Computed properties of ScGa4AlP6 (P3m1)

ScGa4AlP6 was built from InGa4AlP6 (P3m1; itself made from GaP by substitution) by replacing In by Sc.

How was it computed?
We optimised the atoms and lattice with plane-wave r2SCAN, keeping the symmetry. For comparison we relaxed it with the hybrid HSE06 and PBEsol.

Computing times, on virtual CPUs of a shared AMD EPYC server
Method | k-points | One run
r2SCAN | 8×8×2 | 56 s on 1 CPU
PBEsol | 8×8×2 | 36 s on 1 CPU
r2SCAN+SOC | 8×8×2 | 59 s on 2 CPUs
HISS | 4×4×1 | 72 s on 1 CPU
HSE06 | 4×4×1 | 63 s on 1 CPU
One run is the wall time to compute the 12-atom cell from scratch, at fixed geometry with those k-points, plus any analysis of its bands, orbitals and charges, which differs between methods. Semilocal runs correct the energies, forces and stresses of HISS and HSE06 for a coarse k-mesh, and a single run's time leaves them out.

The formation energy's elemental references include orthorhombic P. The HSE06 k-mesh is coarse, which can put its gap about 0.05 eV off.

Where are the atoms?
data_ScGa4AlP6
_symmetry_space_group_name_H-M 'P3m1'
_symmetry_Int_Tables_number 156
_cell_length_a 3.89
_cell_length_b 3.89
_cell_length_c 19.418
_cell_angle_alpha 90
_cell_angle_beta 90
_cell_angle_gamma 120
loop_
_atom_site_label
_atom_site_fract_x
_atom_site_fract_y
_atom_site_fract_z
Al1 0.6667 0.3333 0.8236
P1 0 0 0.1361
P2 0.3333 0.6667 0.2991
P3 0.6667 0.3333 0.4604
P4 0 0 0.6218
P5 0.3333 0.6667 0.7837
P6 0.6667 0.3333 0.9455
Ga1 0.3333 0.6667 0.1773
Ga2 0.6667 0.3333 0.3386
Ga3 0 0 0.5001
Ga4 0.3333 0.6667 0.6617
Sc1 0 0 0.002

What is known of its stability?
At 0 K, r2SCAN finds no imaginary vibration at the zone centre, though PBEsol finds it unstable against strain.

What does the calculation predict?
Property | r2SCAN | HSE06 | PBEsol
Band gap (eV) | 1.30 | 1.72 | 0.97
Formation energy (eV/atom) | −0.640 | −0.632 | −0.497
Volume per atom (Å³) | 21.20 | 21.30 | 20.99
Mean static permittivity | 11.7 | n/a | n/a

In r2SCAN the gap is indirect; the valence edge is mainly P p.